Relaxed structures: InGa2P3

Films of InGa2P3 with (100) faces were cut to different thicknesses. Each has the bulk's composition, and bare surfaces. Indices refer to the conventional cell of the ordered crystal (I-4m2). The in-plane lattice was held at the bulk's, and all atoms relaxed.

The (100) surface of InGa2P3 (I-4m2), 3.9 Å film, relaxed in PBEsol (VASP):
12
Lattice="3.9382 0 0 0 16.8329 0 0 0 14.9692" pbc="T T F"
P 0 0.988 5.302
P 0 7.171 6.368
Ga 0 2.929 6.52
In 1.969 0.159 6.57
Ga 1.969 5.995 6.809
P 1.969 3.8 7.396
P 0 12.216 7.573
Ga 0 14.411 8.16
In 0 8.575 8.399
Ga 1.969 11.346 8.449
P 1.969 15.587 8.601
P 1.969 9.405 9.667

The (100) surface of InGa2P3 (I-4m2), 5.9 Å film, relaxed in PBEsol (VASP):
18
Lattice="3.9382 0 0 0 16.8329 0 0 0 16.9384" pbc="T T F"
P 0 6.846 6.222
P 0 1.62 6.289
P 0 12.632 6.339
In 1.969 0.209 6.797
Ga 1.969 5.737 6.854
Ga 1.969 11.485 6.887
Ga 0 2.637 8.469
P 1.969 4.019 8.469
In 0 8.136 8.469
P 1.969 9.742 8.469
Ga 0 13.747 8.469
P 1.969 15.117 8.469
In 1.969 0.209 10.141
Ga 1.969 5.737 10.084
Ga 1.969 11.485 10.051
P 0 1.62 10.65
P 0 12.632 10.599
P 0 6.846 10.717

The (100) surface of InGa2P3 (I-4m2), 7.9 Å film, relaxed in PBEsol (VASP):
24
Lattice="3.9382 0 0 0 16.8329 0 0 0 18.9075" pbc="T T F"
P 0 6.808 6.205
P 0 1.676 6.281
P 0 12.598 6.32
In 1.969 0.319 6.929
Ga 1.969 5.769 6.959
Ga 1.969 11.517 6.988
In 0 8.232 8.317
Ga 0 13.842 8.331
Ga 0 2.754 8.378
P 1.969 9.797 8.544
P 1.969 15.174 8.453
P 1.969 4.094 8.575
P 0 12.511 10.333
P 0 1.381 10.363
P 0 6.758 10.454
Ga 1.969 11.17 10.529
Ga 1.969 5.426 10.576
In 1.969 16.649 10.591
Ga 0 3.101 11.919
Ga 0 14.186 11.949
In 0 8.736 11.979
P 1.969 4.182 12.588
P 1.969 10.092 12.627
P 1.969 15.224 12.703
